Relaxed structures: BAlN2

In strained BAlN2, one Al atom in 8 was replaced by Si or Ge. All runs used one cell of 32 atoms, in which the atoms and the lattice normal to the strained plane relaxed.

BAlN2 (P-4m2), under -1% of biaxial strain in the (001) plane (on the ordered crystal's own axes), relaxed in PBEsol (VASP):
{"group": "P-4m2", "cell": {"a": 2.769, "c": 4.152}, "sites": [["Al", "1c", 0.5, 0.5, 0.5], ["B", "1a", 0, 0, 0], ["N", "2g", 0, 0.5, 0.2088]]}

Si substituting for Al in BAlN2 (P-4m2), under -1% of biaxial strain in the (001) plane (on the ordered crystal's own axes), 1 in 8, relaxed in PBEsol (VASP):
{"group": "I-42m", "cell": {"a": 7.831, "c": 8.238}, "sites": [["Al", "2b", 0, 0, 0.5], ["Al", "4c", 0, 0.5, 0], ["Al", "8i", 0.2487, 0.2487, 0.5021], ["B", "16j", 0.0052, 0.2523, 0.25], ["N", "8i", 0.1206, 0.1206, 0.8631], ["N", "8i", 0.1257, 0.1257, 0.3528], ["N", "16j", 0.1225, 0.3721, 0.6474], ["Si", "2a", 0, 0, 0]]}

Ge substituting for Al in BAlN2 (P-4m2), under -1% of biaxial strain in the (001) plane (on the ordered crystal's own axes), 1 in 8, relaxed in PBEsol (VASP):
{"group": "I-42m", "cell": {"a": 7.831, "c": 8.307}, "sites": [["Al", "2b", 0, 0, 0.5], ["Al", "4c", 0, 0.5, 0], ["Al", "8i", 0.2477, 0.2477, 0.5018], ["B", "16j", 0.0031, 0.2526, 0.2513], ["Ge", "2a", 0, 0, 0], ["N", "8i", 0.1251, 0.1251, 0.3533], ["N", "8i", 0.1262, 0.1262, 0.8554], ["N", "16j", 0.1239, 0.3741, 0.6464]]}
